Relaxed structures: Ga3P2Sb

Films of Ga3P2Sb with (010) faces were cut to different thicknesses. Each has the bulk's composition, and bare surfaces. Indices refer to the conventional cell of the ordered crystal (Imm2). On the cubic axes of the simpler crystal in which P and Sb aren't told apart, (010) is of the type {110}. The in-plane lattice was held at the bulk's, and all atoms relaxed.

Ga3P2Sb (Imm2), relaxed in PBE (VASP):
{"group": "Imm2", "cell": {"a": 4.056, "b": 12.153, "c": 5.731}, "sites": [["Ga", "2a", 0, 0, 0.9634], ["Ga", "4d", 0, 0.3202, 0.0176], ["P", "4d", 0, 0.1693, 0.75], ["Sb", "2b", 0, 0.5, 0.7515]]}

The (010) surface of Ga3P2Sb (Imm2), 6.1 Å film, relaxed in PBE (VASP):
6
Lattice="4.0558 0 0 0 5.7305 0 0 0 17.3704" pbc="T T F"
P 2.028 4.252 6.456
Ga 0 5.416 6.911
Sb 0 1.652 8.685
Ga 2.028 3.365 8.685
Ga 0 5.416 10.46
P 2.028 4.252 10.914

The (010) surface of Ga3P2Sb (Imm2), 12.2 Å film, relaxed in PBE (VASP):
12
Lattice="4.0558 0 0 0 5.7305 0 0 0 23.447" pbc="T T F"
P 2.028 4.189 6.43
Ga 0 5.33 6.939
Ga 2.028 3.193 8.608
Sb 0 1.543 8.718
P 2.028 4.385 10.71
Ga 0 5.715 10.903
Ga 2.028 2.85 12.544
P 0 1.52 12.737
Sb 2.028 4.408 14.729
Ga 0 0.327 14.839
Ga 2.028 2.464 16.508
P 0 1.324 17.017

The (010) surface of Ga3P2Sb (Imm2), 18.2 Å film, relaxed in PBE (VASP):
18
Lattice="4.0558 0 0 0 5.7305 0 0 0 29.5237" pbc="T T F"
P 2.028 4.154 6.432
Ga 0 5.298 6.931
Ga 2.028 3.163 8.615
Sb 0 1.513 8.705
P 2.028 4.353 10.718
Ga 0 5.685 10.884
Ga 2.028 2.829 12.566
P 0 1.497 12.708
Ga 0 0.27 14.762
Sb 2.028 4.349 14.762
P 0 1.497 16.816
Ga 2.028 2.829 16.958
Ga 0 5.685 18.639
P 2.028 4.353 18.806
Sb 0 1.513 20.819
Ga 2.028 3.163 20.909
Ga 0 5.298 22.593
P 2.028 4.154 23.091
